Relaxed structures: Mg2Cd2ZnTe5

Shear strain was applied to Mg2Cd2ZnTe5 between [0001] and [1-100]. The strain is the decrease of the right angle between them, in hundredths of a radian. Indices refer to the conventional cell of the ordered crystal (R3m). Only the atoms relaxed in the strained cells.

Mg2Cd2ZnTe5 (R3m), relaxed in PBEsol:
{"group": "R3m", "cell": {"a": 4.513, "c": 55.374}, "sites": [["Cd", "3a", 0, 0, 0.0011], ["Cd", "3a", 0, 0, 0.1983], ["Mg", "3a", 0, 0, 0.402], ["Mg", "3a", 0, 0, 0.5992], ["Te", "3a", 0, 0, 0.0517], ["Te", "3a", 0, 0, 0.249], ["Te", "3a", 0, 0, 0.4525], ["Te", "3a", 0, 0, 0.6496], ["Te", "3a", 0, 0, 0.8471], ["Zn", "3a", 0, 0, 0.7996]]}

Mg2Cd2ZnTe5 (R3m), +1.12% shear strain between [0001] and [1-100], relaxed in PBEsol:
{"group": "Cm", "cell": {"a": 7.818, "b": 4.513, "c": 18.613, "beta": 97.41}, "sites": [["Cd", "2a", 0.3035, 0.5, 0.4051], ["Cd", "2a", 0.4991, 0.5, 0.9967], ["Mg", "2a", 0.0983, 0.5, 0.794], ["Mg", "2a", 0.4019, 0, 0.2023], ["Te", "2a", 0.046, 0.5, 0.6425], ["Te", "2a", 0.1535, 0, 0.4588], ["Te", "2a", 0.2512, 0.5, 0.2531], ["Te", "2a", 0.3494, 0, 0.0513], ["Te", "2a", 0.4476, 0.5, 0.845], ["Zn", "2a", 0.1996, 0, 0.6012]]}

Mg2Cd2ZnTe5 (R3m), +2.25% shear strain between [0001] and [1-100], relaxed in PBEsol:
{"group": "Cm", "cell": {"a": 7.818, "b": 4.513, "c": 18.584, "beta": 96.77}, "sites": [["Cd", "2a", 0.3052, 0.5, 0.405], ["Cd", "2a", 0.4992, 0.5, 0.9967], ["Mg", "2a", 0.0986, 0.5, 0.794], ["Mg", "2a", 0.403, 0, 0.2023], ["Te", "2a", 0.0445, 0.5, 0.6425], ["Te", "2a", 0.1541, 0, 0.4588], ["Te", "2a", 0.2513, 0.5, 0.2532], ["Te", "2a", 0.3483, 0, 0.0513], ["Te", "2a", 0.4469, 0.5, 0.845], ["Zn", "2a", 0.1988, 0, 0.6012]]}

Mg2Cd2ZnTe5 (R3m), +3.38% shear strain between [0001] and [1-100], relaxed in PBEsol:
{"group": "Cm", "cell": {"a": 7.819, "b": 4.513, "c": 18.556, "beta": 96.13}, "sites": [["Cd", "2a", 0.307, 0.5, 0.405], ["Cd", "2a", 0.4993, 0.5, 0.9967], ["Mg", "2a", 0.099, 0.5, 0.794], ["Mg", "2a", 0.4042, 0, 0.2022], ["Te", "2a", 0.0429, 0.5, 0.6425], ["Te", "2a", 0.1546, 0, 0.4588], ["Te", "2a", 0.2514, 0.5, 0.2532], ["Te", "2a", 0.3473, 0, 0.0513], ["Te", "2a", 0.4463, 0.5, 0.845], ["Zn", "2a", 0.198, 0, 0.6012]]}

Mg2Cd2ZnTe5 (R3m), +3.38% shear strain between [0001] and [1-100], relaxed in r2SCAN:
{"group": "Cm", "cell": {"a": 7.878, "b": 4.548, "c": 18.697, "beta": 96.13}, "sites": [["Cd", "2a", 0.3072, 0.5, 0.4046], ["Cd", "2a", 0.4998, 0.5, 0.9966], ["Mg", "2a", 0.0977, 0.5, 0.7944], ["Mg", "2a", 0.4038, 0, 0.2023], ["Te", "2a", 0.044, 0.5, 0.6435], ["Te", "2a", 0.155, 0, 0.4589], ["Te", "2a", 0.2509, 0.5, 0.2522], ["Te", "2a", 0.3481, 0, 0.0519], ["Te", "2a", 0.4448, 0.5, 0.8444], ["Zn", "2a", 0.1987, 0, 0.6013]]}
